Relaxed structures from a DFT study of Br on Se's site in GeSe (Pnma)

They can include metastable forms and reference structures, such as a clean host or a free molecule. Learned potentials proposed many of the starting structures, and made any amorphous part.

A periodic cell (1 Br, 24 Ge and 23 Se atoms, charge -1), relaxed in r2SCAN+rVV10:
48
Lattice="0 -3.7969 -9.0978 0 -11.3908 0 -10.9665 0 -4.5489" pbc="T T T"
Se -9.151 -8.45 -11.474
Se -9.162 -4.819 -11.513
Se -9.206 -12.321 -11.438
Ge -6.688 -5.442 -11.39
Ge -6.683 -7.99 -10.981
Ge -6.78 -12.179 -10.696
Ge -1.316 -12.393 -9.628
Ge -1.241 -8.653 -9.568
Ge -1.229 -4.699 -9.592
Se -3.72 -4.835 -9.056
Br -7.294 -2.801 -9.149
Se -3.8 -12.405 -9.042
Se -7.136 -10.395 -9.005
Se -3.736 -8.594 -9.037
Se -7.067 -6.549 -8.897
Ge -9.611 -10.399 -8.643
Ge -9.54 -6.612 -8.611
Ge -10.126 -2.813 -8.285
Ge -4.138 -10.5 -7.377
Ge -4.1 -6.718 -7.362
Ge -4.098 -2.944 -7.373
Se -9.379 -8.516 -6.913
Se -9.461 -12.216 -6.844
Se -9.368 -4.76 -6.838
Se -1.652 -10.485 -6.726
Se -1.613 -6.701 -6.708
Se -1.625 -2.886 -6.74
Ge -6.937 -12.166 -6.626
Ge -6.872 -8.453 -6.445
Ge -6.841 -4.687 -6.387
Ge -1.345 -12.356 -5.062
Ge -1.3 -4.796 -5.066
Ge -1.331 -8.597 -5
Se -7.264 -2.696 -4.852
Se -7.079 -10.406 -4.726
Se -7.061 -6.591 -4.667
Se -3.809 -12.437 -4.487
Se -3.818 -8.61 -4.491
Se -3.776 -4.807 -4.491
Ge -9.695 -2.858 -4.081
Ge -9.48 -10.471 -4.036
Ge -9.495 -6.603 -3.999
Ge -4.314 -10.56 -2.804
Ge -4.202 -6.725 -2.81
Ge -3.994 -2.936 -2.803
Se -1.75 -10.481 -2.193
Se -1.693 -6.7 -2.187
Se -1.484 -2.892 -2.161

A periodic cell (1 Br, 48 Ge and 47 Se atoms, charge -1), relaxed in r2SCAN+rVV10:
96
Lattice="-10.9665 0 9.0978 10.9665 0 9.0978 0 11.3908 9.0978" pbc="T T T"
Se -1.62 0.96 2.282
Ge -1.37 2.866 3.98
Br 3.735 1.061 4.565
Ge 1.32 4.723 5.043
Ge 0.896 1.005 5.42
Ge -4.127 0.96 6.242
Se 1.585 6.646 6.688
Se -1.569 0.967 6.887
Se 1.575 2.953 6.904
Se -1.644 4.756 6.854
Ge 4.123 2.898 7.399
Ge -1.338 6.661 8.544
Ge -1.36 2.907 8.607
Se -7.085 0.913 8.997
Se 3.871 4.845 9.045
Se 3.879 1.015 9.116
Se -3.862 2.846 9.115
Se 7.077 2.875 9.133
Se -3.847 6.658 9.137
Ge -9.542 0.882 9.625
Ge 1.241 8.574 9.585
Ge 1.394 1.046 9.652
Ge 1.386 4.843 9.665
Ge -4.185 0.932 10.845
Ge 6.827 0.967 10.831
Ge -4.118 4.748 10.819
Ge -4.133 8.551 10.833
Ge 6.763 4.778 10.857
Se -9.351 2.803 11.33
Se 1.671 6.774 11.322
Se 1.701 10.358 11.309
Se -1.647 0.953 11.408
Se 1.63 2.943 11.361
Se -1.618 4.758 11.406
Se -1.615 8.552 11.398
Ge 4.205 9.789 11.598
Ge 4.167 7.2 11.702
Ge -6.873 2.868 11.868
Ge -6.861 6.66 11.855
Ge 4.131 2.998 12.012
Ge -1.357 2.845 13.106
Ge -1.339 6.648 13.115
Ge -1.347 10.453 13.074
Se 3.85 0.967 13.577
Se -7.136 4.763 13.551
Se -7.112 8.565 13.564
Se -3.873 2.858 13.671
Se 7.105 2.857 13.663
Se -3.85 6.656 13.674
Se 7.12 6.659 13.676
Se -3.843 10.457 13.663
Se 3.884 4.739 13.778
Se 3.955 8.593 13.919
Ge 1.335 1.007 14.133
Ge 1.44 4.732 14.197
Ge 1.46 8.569 14.231
Ge -4.131 0.968 15.389
Ge -4.142 4.752 15.374
Ge 6.801 4.759 15.377
Ge -4.117 8.552 15.378
Ge 6.833 8.565 15.372
Se 1.565 2.818 15.929
Se -1.639 4.749 15.948
Se 1.588 6.643 15.943
Se -1.614 8.549 15.943
Se 9.353 8.557 15.949
Se -1.636 0.974 15.958
Se 1.575 10.453 16.018
Ge -6.884 6.647 16.305
Ge -6.899 10.498 16.292
Ge 4.084 2.877 16.373
Ge 4.088 6.663 16.404
Ge 4.112 10.497 16.456
Ge -1.36 6.638 17.648
Ge 9.613 10.453 17.648
Ge -1.377 2.862 17.671
Ge -1.326 10.412 17.683
Se -7.197 8.572 17.912
Se 3.877 8.572 18.143
Se 3.86 4.72 18.157
Se -3.865 6.666 18.233
Se -3.837 10.454 18.206
Se 7.103 10.453 18.23
Ge 1.372 4.705 18.708
Ge 1.375 8.573 18.707
Ge -4.063 8.574 19.915
Se 1.61 6.642 20.4
Se 1.613 10.481 20.419
Se -1.648 4.767 20.509
Se -1.584 8.555 20.53
Ge 4.111 10.488 20.962
Ge -1.353 6.64 22.234
Ge -1.361 10.471 22.228
Se -3.862 10.465 22.775
Ge 1.346 8.562 23.183
Se 1.572 10.467 24.885

A periodic cell (1 Br, 24 Ge and 23 Se atoms, charge -1), relaxed in r2SCAN+rVV10:
48
Lattice="0 -3.7969 -9.0978 0 -11.3908 0 -10.9665 0 -4.5489" pbc="T T T"
Ge -9.77 -14.316 -13.101
Ge -9.532 -6.557 -13
Se -9.371 -12.343 -11.53
Ge -6.876 -12.284 -11.352
Se -9.249 -8.553 -11.433
Se -9.121 -4.637 -11.344
Ge -6.632 -3.586 -11.32
Ge -6.812 -8.581 -10.648
Ge -1.341 -12.381 -9.619
Ge -1.35 -4.831 -9.581
Se -7.177 -10.646 -9.184
Se -3.814 -12.451 -9.051
Se -3.834 -4.846 -9.058
Se -3.796 -8.651 -9.039
Se -7.14 -6.687 -9.02
Br -7.128 -2.871 -8.681
Ge -9.621 -10.529 -8.596
Ge -9.604 -6.689 -8.615
Ge -9.746 -2.885 -8.424
Ge -4.158 -10.564 -7.361
Ge -4.109 -6.757 -7.363
Ge -4.121 -2.972 -7.363
Se -9.406 -8.606 -6.907
Se -9.388 -12.342 -6.805
Se -1.646 -10.521 -6.775
Se -1.618 -6.69 -6.769
Se -9.414 -4.798 -6.845
Se -1.643 -2.918 -6.763
Ge -6.903 -8.325 -6.649
Ge -6.889 -4.675 -6.357
Ge -6.885 -12.312 -6.263
Ge -1.272 -12.397 -5.1
Ge -1.265 -8.595 -5.113
Ge -1.318 -4.801 -5.062
Se -7.294 -10.369 -4.716
Se -7.157 -6.645 -4.717
Se -3.76 -8.614 -4.569
Se -7.118 -2.826 -4.574
Se -3.763 -12.425 -4.519
Se -3.801 -4.817 -4.507
Ge -9.632 -6.619 -4.074
Ge -4.04 -10.523 -2.902
Ge -4.203 -6.756 -2.866
Ge -4.213 -2.919 -2.816
Se -1.629 -10.525 -2.187
Se -1.705 -6.716 -2.213
Se -1.703 -2.909 -2.2
Ge -1.309 -4.823 -0.544

A periodic cell (1 Br, 48 Ge and 47 Se atoms, charge -1), relaxed in r2SCAN+rVV10:
96
Lattice="-10.9665 0 9.0978 10.9665 0 9.0978 0 11.3908 9.0978" pbc="T T T"
Se -1.618 0.948 2.319
Ge -1.366 2.856 4.026
Br 3.845 0.93 5.058
Ge 1.412 4.702 5.15
Ge 1.242 0.945 5.4
Ge -4.1 0.923 6.293
Se 1.613 6.635 6.822
Se -1.582 0.943 6.873
Se -1.641 4.752 6.877
Se 1.573 2.903 7.006
Ge 4.111 2.904 7.484
Ge -1.368 2.868 8.584
Ge -1.395 6.646 8.596
Se -7.23 0.937 8.901
Se -3.876 2.834 9.124
Se -3.892 6.645 9.142
Se 3.885 0.955 9.177
Se 7.096 2.851 9.162
Se 3.852 4.823 9.184
Ge -9.788 0.918 9.635
Ge 1.386 0.944 9.669
Ge 1.355 4.849 9.753
Ge 1.403 8.67 9.759
Ge -4.032 0.91 10.799
Ge 6.832 0.948 10.862
Ge -4.176 4.729 10.853
Ge 6.819 4.751 10.874
Ge -4.131 8.532 10.86
Se -9.353 2.844 11.239
Se -1.583 0.929 11.441
Ge -6.86 2.876 11.444
Se 1.601 2.865 11.388
Se -1.629 4.732 11.424
Se -1.61 8.53 11.411
Se 1.741 10.593 11.381
Ge -6.661 0.206 11.451
Se 1.634 6.752 11.461
Ge 4.098 2.872 11.928
Ge -6.855 6.49 11.951
Ge 4.147 6.807 12.09
Ge -1.376 2.858 13.143
Ge -1.359 6.624 13.125
Ge -1.329 10.421 13.109
Se 3.862 0.91 13.588
Se -7.096 4.591 13.625
Se -7.113 8.465 13.596
Se -3.885 2.822 13.681
Se 7.104 2.84 13.704
Se 3.85 4.745 13.663
Se -3.885 6.636 13.669
Se 7.1 6.639 13.702
Se -3.849 10.431 13.679
Se 3.9 8.608 13.766
Ge 1.353 0.903 14.123
Ge 1.329 4.756 14.158
Ge 1.452 8.586 14.19
Ge -4.083 0.943 15.426
Ge -4.193 4.739 15.366
Ge 6.821 4.747 15.41
Ge -4.153 8.533 15.378
Ge 6.787 8.554 15.389
Se 1.576 2.814 15.825
Se 1.541 6.635 15.888
Se -1.594 0.948 15.973
Se -1.668 4.749 15.961
Se -1.647 8.523 15.954
Se 9.318 8.54 15.974
Se 1.566 10.381 16.089
Ge 4.08 2.917 16.312
Ge 4.051 6.716 16.316
Ge -6.861 10.374 16.381
Ge -6.851 6.655 16.506
Ge 4.108 10.409 16.546
Ge -1.366 2.872 17.665
Ge -1.391 6.634 17.675
Ge -1.32 10.391 17.66
Ge 9.611 10.425 17.678
Se 3.832 4.751 18.029
Se 3.851 8.47 18.21
Se -7.081 8.589 18.182
Se -3.834 10.432 18.225
Se -3.894 6.654 18.273
Se 7.103 10.438 18.263
Ge 1.331 4.755 18.644
Ge 1.37 8.472 18.757
Ge -4.195 8.564 19.974
Se -1.628 4.744 20.518
Se 1.605 6.554 20.451
Se -1.658 8.538 20.539
Se 1.602 10.397 20.45
Ge 4.105 10.374 20.991
Ge -1.352 6.643 22.227
Ge -1.379 10.407 22.261
Se -3.879 10.457 22.786
Ge 1.351 8.475 23.26
Se 1.604 10.388 24.933

A periodic cell (GeSe), relaxed in HSE06:
{"group": "P-1", "cell": {"a": 3.797, "b": 4.549, "c": 10.967, "alpha": 90.0, "beta": 90.0, "gamma": 90.0}, "sites": [["Ge", "2i", 0.2356, 0.3823, 0.378], ["Ge", "2i", 0.2547, 0.1139, 0.8782], ["Se", "2i", 0.244, 0.5183, 0.1531], ["Se", "2i", 0.2621, 0.9847, 0.6541]]}

A periodic cell (1 Br, 24 Ge and 23 Se atoms, charge +1), relaxed in HSE06:
48
Lattice="0 -3.7969 -9.0978 0 -11.3908 0 -10.9665 0 -4.5489" pbc="T T T"
Se -9.324 -12.304 -11.476
Se -9.313 -8.525 -11.461
Se -9.344 -4.705 -11.473
Ge -6.845 -12.159 -10.995
Ge -6.884 -4.79 -10.98
Ge -6.845 -8.469 -10.862
Ge -1.323 -12.37 -9.622
Ge -1.288 -8.647 -9.557
Ge -1.263 -4.7 -9.579
Br -7.229 -2.802 -9.29
Se -7.151 -10.401 -9.208
Se -7.187 -6.568 -9.196
Se -3.793 -12.4 -9.071
Se -3.773 -8.59 -9.06
Se -3.736 -4.816 -9.077
Ge -9.608 -10.419 -8.569
Ge -9.63 -6.619 -8.546
Ge -10.255 -2.837 -8.19
Ge -4.151 -10.506 -7.408
Ge -4.114 -6.701 -7.389
Ge -4.118 -2.924 -7.409
Se -9.205 -8.517 -6.907
Se -9.315 -12.271 -6.829
Se -1.672 -10.481 -6.76
Se -1.645 -6.695 -6.758
Se -9.312 -4.763 -6.8
Se -1.666 -2.881 -6.772
Ge -6.814 -12.3 -6.24
Ge -6.732 -8.488 -6.248
Ge -6.795 -4.67 -6.21
Ge -1.355 -12.364 -5.108
Ge -1.315 -8.589 -5.068
Ge -1.331 -4.788 -5.113
Se -7.135 -10.395 -4.589
Se -7.093 -6.604 -4.554
Se -3.792 -12.408 -4.486
Se -3.778 -8.607 -4.483
Se -3.774 -4.811 -4.508
Se -7.16 -2.782 -4.535
Ge -9.621 -10.406 -4.082
Ge -9.604 -6.612 -4.068
Ge -9.654 -2.832 -4.022
Ge -4.07 -2.933 -2.851
Ge -4.111 -10.509 -2.79
Ge -4.107 -6.718 -2.814
Se -1.635 -10.468 -2.212
Se -1.643 -6.679 -2.199
Se -1.554 -2.887 -2.134

A periodic cell (1 Br, 24 Ge and 23 Se atoms, net moment 1 μB), relaxed in HSE06:
48
Lattice="0 -3.7969 -9.0978 0 -11.3908 0 -10.9665 0 -4.5489" pbc="T T T"
Se -9.312 -12.296 -11.47
Se -9.304 -8.52 -11.462
Se -9.317 -4.721 -11.482
Ge -6.832 -12.135 -11.031
Ge -6.847 -4.804 -10.997
Ge -6.839 -8.488 -10.844
Ge -1.326 -12.37 -9.603
Ge -1.294 -8.626 -9.565
Ge -1.27 -4.708 -9.558
Br -7.23 -2.814 -9.256
Se -7.137 -10.414 -9.17
Se -7.186 -6.575 -9.188
Se -3.798 -12.395 -9.075
Se -3.787 -8.578 -9.082
Se -3.761 -4.804 -9.069
Ge -9.601 -10.44 -8.552
Ge -9.631 -6.621 -8.547
Ge -10.273 -2.854 -8.197
Ge -4.161 -10.495 -7.415
Ge -4.137 -6.693 -7.385
Ge -4.142 -2.909 -7.38
Se -9.211 -8.513 -6.899
Se -9.334 -12.272 -6.806
Se -1.677 -10.478 -6.76
Se -1.661 -6.691 -6.761
Se -9.315 -4.764 -6.814
Se -1.662 -2.878 -6.775
Ge -6.828 -12.313 -6.304
Ge -6.74 -8.496 -6.252
Ge -6.788 -4.686 -6.269
Ge -1.329 -12.365 -5.104
Ge -1.321 -8.581 -5.074
Ge -1.332 -4.77 -5.11
Se -7.116 -10.416 -4.589
Se -7.144 -2.798 -4.578
Se -3.779 -12.401 -4.483
Se -3.781 -8.599 -4.478
Se -7.064 -6.61 -4.535
Se -3.786 -4.794 -4.512
Ge -9.604 -10.418 -4.076
Ge -9.577 -6.615 -4.065
Ge -9.631 -2.839 -4.039
Ge -4.121 -10.506 -2.779
Ge -4.114 -6.697 -2.811
Ge -4.114 -2.917 -2.833
Se -1.631 -10.474 -2.185
Se -1.649 -6.682 -2.191
Se -1.571 -2.878 -2.147

A periodic cell (1 Br, 24 Ge and 23 Se atoms, charge -1), relaxed in HSE06:
48
Lattice="0 -3.7969 -9.0978 0 -11.3908 0 -10.9665 0 -4.5489" pbc="T T T"
Se -9.148 -8.449 -11.481
Se -9.159 -4.836 -11.533
Se -9.198 -12.317 -11.427
Ge -6.709 -5.41 -11.304
Ge -6.698 -8.004 -10.99
Ge -6.78 -12.19 -10.66
Ge -1.222 -8.681 -9.58
Ge -1.221 -4.686 -9.596
Se -3.689 -4.852 -9.056
Br -7.278 -2.767 -9.114
Se -3.775 -12.414 -9.045
Se -7.147 -10.398 -8.979
Se -3.704 -8.597 -9.024
Se -7.085 -6.548 -8.919
Ge -9.607 -10.413 -8.631
Ge -9.559 -6.627 -8.611
Ge -10.215 -2.826 -8.221
Ge -4.131 -10.509 -7.383
Ge -4.091 -6.726 -7.351
Ge -4.099 -2.955 -7.386
Se -9.389 -8.521 -6.913
Se -9.494 -12.211 -6.822
Se -9.397 -4.792 -6.828
Se -1.666 -10.49 -6.707
Se -1.616 -6.712 -6.694
Se -1.648 -2.889 -6.728
Ge -6.973 -12.203 -6.637
Ge -6.888 -8.47 -6.428
Ge -6.869 -4.685 -6.404
Ge -1.337 -4.803 -5.06
Ge -1.391 -12.364 -5.042
Ge -1.358 -8.601 -4.976
Se -7.273 -2.727 -4.854
Se -7.084 -10.426 -4.74
Se -7.065 -6.588 -4.68
Se -3.844 -12.446 -4.461
Se -3.835 -8.614 -4.493
Se -3.799 -4.814 -4.5
Ge -9.679 -2.873 -4.095
Ge -9.47 -10.466 -4.024
Ge -9.483 -6.61 -3.989
Ge -4.335 -10.554 -2.797
Ge -4.23 -6.73 -2.817
Ge -4.026 -2.959 -2.803
Se -1.773 -10.489 -2.207
Se -1.713 -6.695 -2.217
Se -1.496 -2.9 -2.145
Ge -1.311 -8.593 -0.571

A periodic cell (GeSe), relaxed in DD-RSH-CAM:
{"group": "P-1", "cell": {"a": 3.797, "b": 4.549, "c": 10.967, "alpha": 90.0, "beta": 90.0, "gamma": 90.0}, "sites": [["Ge", "2i", 0.2356, 0.3831, 0.3787], ["Ge", "2i", 0.2547, 0.1131, 0.8789], ["Se", "2i", 0.2441, 0.5175, 0.1528], ["Se", "2i", 0.262, 0.9855, 0.6539]]}

A periodic cell (1 Br, 24 Ge and 23 Se atoms, charge +1), relaxed in DD-RSH-CAM:
48
Lattice="0 -3.7969 -9.0978 0 -11.3908 0 -10.9665 0 -4.5489" pbc="T T T"
Se -9.326 -12.306 -11.474
Se -9.314 -8.526 -11.458
Se -9.346 -4.704 -11.47
Ge -6.834 -12.161 -10.997
Ge -6.876 -4.785 -10.982
Ge -6.836 -8.468 -10.862
Ge -1.314 -12.37 -9.621
Ge -1.278 -8.647 -9.552
Ge -1.252 -4.699 -9.578
Br -7.226 -2.803 -9.285
Se -7.15 -10.402 -9.205
Se -7.187 -6.566 -9.194
Se -3.793 -12.401 -9.075
Se -3.775 -8.591 -9.063
Se -3.736 -4.817 -9.079
Ge -9.617 -10.421 -8.571
Ge -9.639 -6.619 -8.547
Ge -10.269 -2.837 -8.195
Ge -4.164 -10.507 -7.408
Ge -4.126 -6.703 -7.389
Ge -4.128 -2.924 -7.408
Se -9.201 -8.517 -6.906
Se -9.312 -12.273 -6.828
Se -1.673 -10.481 -6.764
Se -1.646 -6.696 -6.76
Se -9.311 -4.762 -6.801
Se -1.666 -2.88 -6.774
Ge -6.802 -12.297 -6.24
Ge -6.718 -8.486 -6.247
Ge -6.784 -4.669 -6.211
Ge -1.345 -12.363 -5.107
Ge -1.303 -8.59 -5.067
Ge -1.32 -4.788 -5.112
Se -7.134 -10.393 -4.585
Se -3.792 -12.409 -4.488
Se -3.777 -8.609 -4.486
Se -7.089 -6.604 -4.549
Se -3.773 -4.812 -4.511
Se -7.16 -2.781 -4.531
Ge -9.631 -10.407 -4.085
Ge -9.611 -6.612 -4.07
Ge -9.665 -2.832 -4.021
Ge -4.085 -2.934 -2.85
Ge -4.122 -10.51 -2.789
Ge -4.117 -6.72 -2.814
Se -1.635 -10.468 -2.215
Se -1.644 -6.678 -2.201
Se -1.56 -2.888 -2.133

A periodic cell (1 Br, 24 Ge and 23 Se atoms, net moment 1 μB), relaxed in DD-RSH-CAM:
48
Lattice="0 -3.7969 -9.0978 0 -11.3908 0 -10.9665 0 -4.5489" pbc="T T T"
Se -9.314 -12.297 -11.469
Se -9.306 -8.52 -11.459
Se -9.32 -4.717 -11.479
Ge -6.823 -12.135 -11.033
Ge -6.841 -4.8 -10.999
Ge -6.83 -8.487 -10.845
Ge -1.316 -12.371 -9.602
Ge -1.285 -8.629 -9.559
Ge -1.26 -4.707 -9.558
Br -7.226 -2.813 -9.253
Se -7.136 -10.414 -9.167
Se -7.187 -6.573 -9.185
Se -3.797 -12.396 -9.077
Se -3.789 -8.581 -9.085
Se -3.761 -4.806 -9.073
Ge -9.611 -10.44 -8.554
Ge -9.641 -6.621 -8.547
Ge -10.289 -2.853 -8.199
Ge -4.172 -10.496 -7.412
Ge -4.147 -6.695 -7.384
Ge -4.151 -2.91 -7.378
Se -9.208 -8.513 -6.899
Se -9.332 -12.273 -6.807
Se -1.676 -10.478 -6.763
Se -1.661 -6.694 -6.764
Se -9.315 -4.762 -6.813
Se -1.662 -2.878 -6.78
Ge -6.816 -12.309 -6.304
Ge -6.727 -8.495 -6.255
Ge -6.778 -4.683 -6.269
Ge -1.32 -12.364 -5.104
Ge -1.308 -8.582 -5.072
Ge -1.322 -4.771 -5.112
Se -7.115 -10.414 -4.585
Se -7.144 -2.795 -4.572
Se -3.779 -12.401 -4.485
Se -3.778 -8.601 -4.482
Se -7.062 -6.609 -4.532
Se -3.784 -4.795 -4.516
Ge -9.614 -10.419 -4.08
Ge -9.586 -6.615 -4.067
Ge -9.64 -2.838 -4.037
Ge -4.13 -10.506 -2.775
Ge -4.122 -6.699 -2.81
Ge -4.126 -2.918 -2.833
Se -1.63 -10.474 -2.189
Se -1.648 -6.682 -2.193
Se -1.576 -2.882 -2.144

A periodic cell (1 Br, 24 Ge and 23 Se atoms, charge -1), relaxed in DD-RSH-CAM:
48
Lattice="0 -3.7969 -9.0978 0 -11.3908 0 -10.9665 0 -4.5489" pbc="T T T"
Se -9.153 -8.454 -11.472
Se -9.166 -4.829 -11.529
Se -9.2 -12.319 -11.424
Ge -6.708 -5.398 -11.307
Ge -6.693 -8.024 -10.983
Ge -6.768 -12.192 -10.666
Ge -1.21 -8.682 -9.576
Ge -1.209 -4.685 -9.596
Se -3.777 -12.415 -9.051
Se -3.687 -4.851 -9.061
Br -7.273 -2.77 -9.114
Se -7.142 -10.395 -8.979
Se -3.703 -8.599 -9.026
Se -7.087 -6.546 -8.922
Ge -9.615 -10.414 -8.632
Ge -9.571 -6.624 -8.611
Ge -10.233 -2.826 -8.223
Ge -4.138 -10.512 -7.382
Ge -4.099 -6.726 -7.352
Ge -4.106 -2.954 -7.384
Se -9.39 -8.519 -6.912
Se -9.491 -12.211 -6.82
Se -9.395 -4.789 -6.827
Se -1.663 -10.49 -6.712
Se -1.615 -6.714 -6.698
Se -1.644 -2.889 -6.731
Ge -6.962 -12.2 -6.638
Ge -6.879 -8.466 -6.432
Ge -6.857 -4.686 -6.404
Ge -1.327 -4.804 -5.059
Ge -1.383 -12.362 -5.041
Ge -1.348 -8.601 -4.974
Se -7.271 -2.726 -4.845
Se -7.083 -10.424 -4.737
Se -7.061 -6.589 -4.674
Se -3.845 -12.446 -4.461
Se -3.834 -8.616 -4.499
Se -3.799 -4.815 -4.504
Ge -9.688 -2.874 -4.09
Ge -9.48 -10.463 -4.029
Ge -9.49 -6.612 -3.991
Ge -4.347 -10.552 -2.793
Ge -4.241 -6.733 -2.818
Ge -4.039 -2.961 -2.801
Se -1.772 -10.489 -2.21
Se -1.714 -6.695 -2.219
Se -1.501 -2.901 -2.145
Ge -1.301 -8.592 -0.57
